Trigonal MgHgSn2O6 from first principles

This crystal was derived from CdSnO3 (R-3) by replacing 50% of the Cd by Mg in an ordered pattern, then replacing Cd by Hg.

Method
VASP relaxed the cell in HSE06, with PBE PAW potentials (O, Mg, Sn_d, Hg), a 520 eV cutoff, Gaussian smearing of 0.02 eV, 25% exact exchange screened at 0.2 1/Å, and energies, forces and stresses corrected to twice the k-points along each axis by r2SCAN's change. A copy was also relaxed with r2SCAN (VASP) and the machine-learned potential MACE-MPA-0.

Computing times, on virtual CPUs of a shared Intel Xeon server
Method | k-points | One run
HSE06 (VASP) | 3×3×3 | 6.7 min on 4 CPUs
r2SCAN (VASP) | 5×5×5 | 3.5 min on 1 CPU
mBJ (VASP) | 5×5×5 | 2.9 min on 1 CPU
MS1 (VASP) | 5×5×5 | 2.8 min on 1 CPU
DD-RSH-CAM (VASP) | 3×3×3 | 2.9 min on 6 CPUs
MACE-MPA-0 | n/a | under 1 s on 1 CPU
One run is the wall time to compute the 10-atom cell from scratch, at fixed geometry with those k-points, plus any analysis of its bands, orbitals and charges, which differs between methods. One run of DD-RSH-CAM (VASP) leaves out the run for its permittivity. Semilocal runs correct the energies, forces and stresses of HSE06 (VASP) for a coarse k-mesh, and a single run's time leaves them out.

Spin-orbit coupling is left out of the properties listed below, though the crystal holds Hg. The HSE06 k-mesh is coarse, which can put its gap about 0.05 eV off.

Structure
The crystal is trigonal (R3). Its primitive cell in POSCAR format:
MgHgSn2O6
1.0
2.7086 1.5638 4.8327
-2.7086 1.5638 4.8327
0 -3.1277 4.8327
O Mg Hg Sn
6 1 1 2
Direct
0.4932 0.6968 0.0603
0.5785 0.2564 0.9457
0.6968 0.0603 0.4932
0.2564 0.9457 0.5785
0.0603 0.4932 0.6968
0.9457 0.5785 0.2564
0.8587 0.8587 0.8587
0.1163 0.1163 0.1163
0.6504 0.6504 0.6504
0.3437 0.3437 0.3437

Properties
Band gap (eV): HSE06 gives 2.68, r2SCAN gives 1.64
Formation energy (eV/atom): HSE06 gives −1.621, r2SCAN gives −1.784, MACE-MPA-0 gives −1.721
Volume per atom (Å³): HSE06 gives 12.28, r2SCAN gives 12.31, MACE-MPA-0 gives 12.71
Bulk modulus (GPa): MACE-MPA-0 gives 129

In HSE06 the gap is indirect; the conduction edge is mainly O s, Hg s and Sn s. The hybrid DD-RSH-CAM in the program VASP disagrees on the band gap, giving 3.61 eV.

Stability
At 0 K, MACE-MPA-0 finds no imaginary vibration in a supercell of 80 atoms.